Relaxed structures: C2H16B9N

In C2H16B9N, every B atom was replaced by Ga or In. Each began in the structure of C2H16B9N, and the atoms and the lattice relaxed within its symmetry.

C2H16B9N (P21), relaxed in rVV10:
{"group": "P2_1", "cell": {"a": 5.502, "b": 8.878, "c": 9.757, "beta": 90.19}, "sites": [["B", "2a", 0.01, 0.6881, 0.8782], ["B", "2a", 0.0172, 0.3791, 0.2153], ["B", "2a", 0.0186, 0.009, 0.2051], ["B", "2a", 0.1511, 0.6855, 0.5338], ["B", "2a", 0.1863, 0.5168, 0.6496], ["B", "2a", 0.2057, 0.8527, 0.6416], ["B", "2a", 0.2611, 0.7859, 0.8127], ["B", "2a", 0.2654, 0.5841, 0.8177], ["B", "2a", 0.3569, 0.6821, 0.6686], ["C", "2a", 0.3861, 0.6811, 0.2964], ["C", "2a", 0.4851, 0.1809, 0.8314], ["H", "2a", 0.0086, 0.5007, 0.162], ["H", "2a", 0.0265, 0.3853, 0.3543], ["H", "2a", 0.0557, 0.0008, 0.3394], ["H", "2a", 0.0573, 0.1951, 0.0062], ["H", "2a", 0.0641, 0.1836, 0.4838], ["H", "2a", 0.0913, 0.8977, 0.1509], ["H", "2a", 0.1775, 0.1151, 0.1911], ["H", "2a", 0.2247, 0.3339, 0.2185], ["H", "2a", 0.2637, 0.4008, 0.606], ["H", "2a", 0.3137, 0.1187, 0.8192], ["H", "2a", 0.3147, 0.9595, 0.5997], ["H", "2a", 0.3983, 0.8493, 0.8883], ["H", "2a", 0.4042, 0.6252, 0.0896], ["H", "2a", 0.4117, 0.5243, 0.8904], ["H", "2a", 0.4371, 0.1785, 0.3699], ["H", "2a", 0.4466, 0.2974, 0.8629], ["N", "2a", 0.2826, 0.6816, 0.3993]]}

C2H16B9N (P21), relaxed in r2SCAN+D3(BJ):
{"group": "P2_1", "cell": {"a": 5.501, "b": 8.904, "c": 9.746, "beta": 90.55}, "sites": [["B", "2a", 0.0085, 0.6892, 0.8753], ["B", "2a", 0.0149, 0.3779, 0.2169], ["B", "2a", 0.0181, 0.0105, 0.207], ["B", "2a", 0.1511, 0.6857, 0.5343], ["B", "2a", 0.1869, 0.5184, 0.6493], ["B", "2a", 0.2063, 0.8517, 0.6415], ["B", "2a", 0.262, 0.7858, 0.8124], ["B", "2a", 0.2649, 0.5851, 0.8173], ["B", "2a", 0.3572, 0.6823, 0.6691], ["C", "2a", 0.3846, 0.6808, 0.299], ["C", "2a", 0.4878, 0.1803, 0.8279], ["H", "2a", 0.0101, 0.4983, 0.1631], ["H", "2a", 0.026, 0.3836, 0.3548], ["H", "2a", 0.0541, 0.0023, 0.3408], ["H", "2a", 0.061, 0.196, 0.0102], ["H", "2a", 0.0633, 0.1839, 0.4834], ["H", "2a", 0.0913, 0.9005, 0.1528], ["H", "2a", 0.1767, 0.1153, 0.1952], ["H", "2a", 0.2203, 0.3301, 0.2203], ["H", "2a", 0.2641, 0.4033, 0.606], ["H", "2a", 0.3142, 0.9577, 0.5997], ["H", "2a", 0.3186, 0.1178, 0.8148], ["H", "2a", 0.3981, 0.8485, 0.8887], ["H", "2a", 0.4014, 0.6258, 0.0933], ["H", "2a", 0.4098, 0.5258, 0.8908], ["H", "2a", 0.4382, 0.1787, 0.3694], ["H", "2a", 0.4485, 0.2956, 0.8585], ["N", "2a", 0.2823, 0.6816, 0.4009]]}

C2H16Ga9N (P21), relaxed in r2SCAN+D3(BJ):
{"group": "P2_1", "cell": {"a": 6.519, "b": 11.045, "c": 11.119, "beta": 101.01}, "sites": [["C", "2a", 0.4306, 0.1858, 0.8222], ["C", "2a", 0.4321, 0.6858, 0.264], ["Ga", "2a", 0.0363, 0.8959, 0.7803], ["Ga", "2a", 0.0841, 0.479, 0.7898], ["Ga", "2a", 0.1494, 0.6844, 0.9063], ["Ga", "2a", 0.1713, 0.6887, 0.4727], ["Ga", "2a", 0.2691, 0.8739, 0.5971], ["Ga", "2a", 0.2762, 0.4964, 0.5983], ["Ga", "2a", 0.4097, 0.8053, 0.8236], ["Ga", "2a", 0.4424, 0.5597, 0.8345], ["Ga", "2a", 0.4944, 0.1813, 0.3461], ["H", "2a", 0.0267, 0.8993, 0.6213], ["H", "2a", 0.028, 0.4942, 0.6326], ["H", "2a", 0.0347, 0.8696, 0.1735], ["H", "2a", 0.0487, 0.1114, 0.1953], ["H", "2a", 0.0604, 0.1732, 0.5871], ["H", "2a", 0.0685, 0.0248, 0.8339], ["H", "2a", 0.0811, 0.6764, 0.0312], ["H", "2a", 0.1817, 0.3353, 0.235], ["H", "2a", 0.2692, 0.1868, 0.7722], ["H", "2a", 0.3205, 0.1902, 0.4212], ["H", "2a", 0.3281, 0.3651, 0.5695], ["H", "2a", 0.3631, 0.0075, 0.0814], ["H", "2a", 0.3679, 0.9956, 0.572], ["H", "2a", 0.4353, 0.372, 0.076], ["H", "2a", 0.4553, 0.1041, 0.8783], ["H", "2a", 0.4596, 0.2656, 0.8811], ["N", "2a", 0.3236, 0.6855, 0.3342]]}
